Relaxed structures: Sc2InGaO6

In Sc2InGaO6, every O atom was replaced by S or Se. Each began in the structure of Sc2InGaO6, and the atoms and the lattice relaxed within its symmetry.

Sc2InGaO6 (R3), relaxed in vdW-DF-cx (SIESTA):
{"group": "R3", "cell": {"a": 5.331, "c": 14.177}, "sites": [["Ga", "3a", 0, 0, 0.6449], ["In", "3a", 0, 0, 0.138], ["O", "9b", 0.0106, 0.3159, 0.253], ["O", "9b", 0.0534, 0.6816, 0.4153], ["Sc", "3a", 0, 0, 0.354], ["Sc", "3a", 0, 0, 0.8582]]}

Sc2InGaS6 (R3), relaxed in r2SCAN (VASP):
{"group": "R3", "cell": {"a": 6.445, "c": 17.402}, "sites": [["Ga", "3a", 0, 0, 0.3528], ["In", "3a", 0, 0, 0.8556], ["S", "9b", 0.0062, 0.7057, 0.25], ["S", "9b", 0.0242, 0.3461, 0.4127], ["Sc", "3a", 0, 0, 0.1503], ["Sc", "3a", 0, 0, 0.6534]]}

Sc2InGaS6 (R3), relaxed in PBEsol (VASP):
{"group": "R3", "cell": {"a": 6.403, "c": 17.24}, "sites": [["Ga", "3a", 0, 0, 0.3521], ["In", "3a", 0, 0, 0.856], ["S", "9b", 0.0088, 0.7084, 0.25], ["S", "9b", 0.0241, 0.3474, 0.4128], ["Sc", "3a", 0, 0, 0.1496], ["Sc", "3a", 0, 0, 0.6538]]}

Sc2InGaS6 (R3), relaxed in vdW-DF-cx (SIESTA):
{"group": "R3", "cell": {"a": 6.448, "c": 17.277}, "sites": [["Ga", "3a", 0, 0, 0.3534], ["In", "3a", 0, 0, 0.8587], ["S", "9b", 0.0141, 0.7115, 0.2493], ["S", "9b", 0.023, 0.3501, 0.4126], ["Sc", "3a", 0, 0, 0.1486], ["Sc", "3a", 0, 0, 0.6537]]}

Sc2InGaSe6 (R3), relaxed in r2SCAN (VASP):
{"group": "R3", "cell": {"a": 6.769, "c": 18.294}, "sites": [["Ga", "3a", 0, 0, 0.353], ["In", "3a", 0, 0, 0.8549], ["Sc", "3a", 0, 0, 0.1516], ["Sc", "3a", 0, 0, 0.6543], ["Se", "9b", 0.0082, 0.7051, 0.2496], ["Se", "9b", 0.0223, 0.3482, 0.4125]]}

Sc2InGaSe6 (R3), relaxed in PBEsol (VASP):
{"group": "R3", "cell": {"a": 6.724, "c": 18.125}, "sites": [["Ga", "3a", 0, 0, 0.6483], ["In", "3a", 0, 0, 0.1449], ["Sc", "3a", 0, 0, 0.3449], ["Sc", "3a", 0, 0, 0.849], ["Se", "9b", 0.0059, 0.3176, 0.254], ["Se", "9b", 0.0412, 0.6779, 0.417]]}

Sc2InGaSe6 (R3), relaxed in vdW-DF-cx (SIESTA):
{"group": "R3", "cell": {"a": 6.776, "c": 18.18}, "sites": [["Ga", "3a", 0, 0, 0.352], ["In", "3a", 0, 0, 0.8573], ["Sc", "3a", 0, 0, 0.1498], ["Sc", "3a", 0, 0, 0.6552], ["Se", "9b", 0.0155, 0.7101, 0.2491], ["Se", "9b", 0.0211, 0.351, 0.4128]]}
